Relaxed structures: MgZn3S2Se2

In MgZn3S2Se2, one S atom in 12 (site 2 of 4) was replaced by As or Te. All runs used one cell of 48 atoms, in which the atoms and the lattice relaxed.

As substituting for S (site 2 of 4) in MgZn3S2Se2 (P3m1), 1 in 12, spin-polarized, relaxed in r2SCAN:
{"group": "P31m", "cell": {"a": 6.861, "c": 25.942}, "sites": [["As", "1a", 0, 0, 0.9676], ["Mg", "1a", 0, 0, 0.6262], ["Mg", "2b", "1/3", "2/3", 0.6257], ["Mg", "3c", 0, 0.3337, 0.3818], ["S", "1a", 0, 0, 0.7209], ["S", "2b", "1/3", "2/3", 0.7204], ["S", "2b", "1/3", "2/3", 0.967], ["S", "3c", 0, 0.3335, 0.4764], ["S", "3c", 0, 0.667, 0.5943], ["Se", "1a", 0, 0, 0.3435], ["Se", "2b", "1/3", "2/3", 0.3431], ["Se", "3c", 0, 0.3328, 0.2162], ["Se", "3c", 0, 0.3361, 0.8429], ["Se", "3c", 0, 0.6642, 0.0892], ["Zn", "1a", 0, 0, 0.2493], ["Zn", "1a", 0, 0, 0.8743], ["Zn", "2b", "1/3", "2/3", 0.2488], ["Zn", "2b", "1/3", "2/3", 0.8774], ["Zn", "3c", 0, 0.3308, 0.1217], ["Zn", "3c", 0, 0.3343, 0.7483], ["Zn", "3c", 0, 0.6624, 0.9932], ["Zn", "3c", 0, 0.6669, 0.5043]]}

As substituting for S (site 2 of 4) in MgZn3S2Se2 (P3m1), 1 in 12, spin-polarized, relaxed in PBEsol:
{"group": "P31m", "cell": {"a": 6.822, "c": 25.84}, "sites": [["As", "1a", 0, 0, 0.9676], ["Mg", "1a", 0, 0, 0.6268], ["Mg", "2b", "1/3", "2/3", 0.6262], ["Mg", "3c", 0, 0.3339, 0.3821], ["S", "1a", 0, 0, 0.7218], ["S", "2b", "1/3", "2/3", 0.7211], ["S", "2b", "1/3", "2/3", 0.9671], ["S", "3c", 0, 0.3335, 0.4769], ["S", "3c", 0, 0.6671, 0.5942], ["Se", "1a", 0, 0, 0.3427], ["Se", "2b", "1/3", "2/3", 0.3422], ["Se", "3c", 0, 0.3327, 0.2156], ["Se", "3c", 0, 0.3361, 0.8431], ["Se", "3c", 0, 0.6641, 0.0888], ["Zn", "1a", 0, 0, 0.2488], ["Zn", "1a", 0, 0, 0.8747], ["Zn", "2b", "1/3", "2/3", 0.2481], ["Zn", "2b", "1/3", "2/3", 0.8776], ["Zn", "3c", 0, 0.3307, 0.1213], ["Zn", "3c", 0, 0.3345, 0.7486], ["Zn", "3c", 0, 0.6617, 0.993], ["Zn", "3c", 0, 0.6669, 0.5044]]}

Te substituting for S (site 2 of 4) in MgZn3S2Se2 (P3m1), 1 in 12, relaxed in r2SCAN:
{"group": "P31m", "cell": {"a": 6.884, "c": 26.04}, "sites": [["Mg", "1a", 0, 0, 0.6255], ["Mg", "2b", "1/3", "2/3", 0.6242], ["Mg", "3c", 0, 0.334, 0.3821], ["S", "1a", 0, 0, 0.72], ["S", "2b", "1/3", "2/3", 0.7185], ["S", "2b", "1/3", "2/3", 0.9663], ["S", "3c", 0, 0.3337, 0.4764], ["S", "3c", 0, 0.6675, 0.5936], ["Se", "1a", 0, 0, 0.3445], ["Se", "2b", "1/3", "2/3", 0.3438], ["Se", "3c", 0, 0.3322, 0.2178], ["Se", "3c", 0, 0.3391, 0.8407], ["Se", "3c", 0, 0.6629, 0.0915], ["Te", "1a", 0, 0, 0.9665], ["Zn", "1a", 0, 0, 0.2507], ["Zn", "1a", 0, 0, 0.8674], ["Zn", "2b", "1/3", "2/3", 0.2497], ["Zn", "2b", "1/3", "2/3", 0.8758], ["Zn", "3c", 0, 0.3315, 0.1238], ["Zn", "3c", 0, 0.3363, 0.7463], ["Zn", "3c", 0, 0.6393, 0.9973], ["Zn", "3c", 0, 0.6672, 0.5039]]}

Te substituting for S (site 2 of 4) in MgZn3S2Se2 (P3m1), 1 in 12, relaxed in PBEsol:
{"group": "P31m", "cell": {"a": 6.846, "c": 25.929}, "sites": [["Mg", "1a", 0, 0, 0.6262], ["Mg", "2b", "1/3", "2/3", 0.6247], ["Mg", "3c", 0, 0.3342, 0.3823], ["S", "1a", 0, 0, 0.721], ["S", "2b", "1/3", "2/3", 0.7192], ["S", "2b", "1/3", "2/3", 0.9663], ["S", "3c", 0, 0.3338, 0.4769], ["S", "3c", 0, 0.6677, 0.5935], ["Se", "1a", 0, 0, 0.3438], ["Se", "2b", "1/3", "2/3", 0.3429], ["Se", "3c", 0, 0.332, 0.2172], ["Se", "3c", 0, 0.3392, 0.841], ["Se", "3c", 0, 0.663, 0.0911], ["Te", "1a", 0, 0, 0.9666], ["Zn", "1a", 0, 0, 0.2502], ["Zn", "1a", 0, 0, 0.8676], ["Zn", "2b", "1/3", "2/3", 0.2491], ["Zn", "2b", "1/3", "2/3", 0.876], ["Zn", "3c", 0, 0.3314, 0.1234], ["Zn", "3c", 0, 0.3364, 0.7467], ["Zn", "3c", 0, 0.639, 0.9971], ["Zn", "3c", 0, 0.6673, 0.504]]}
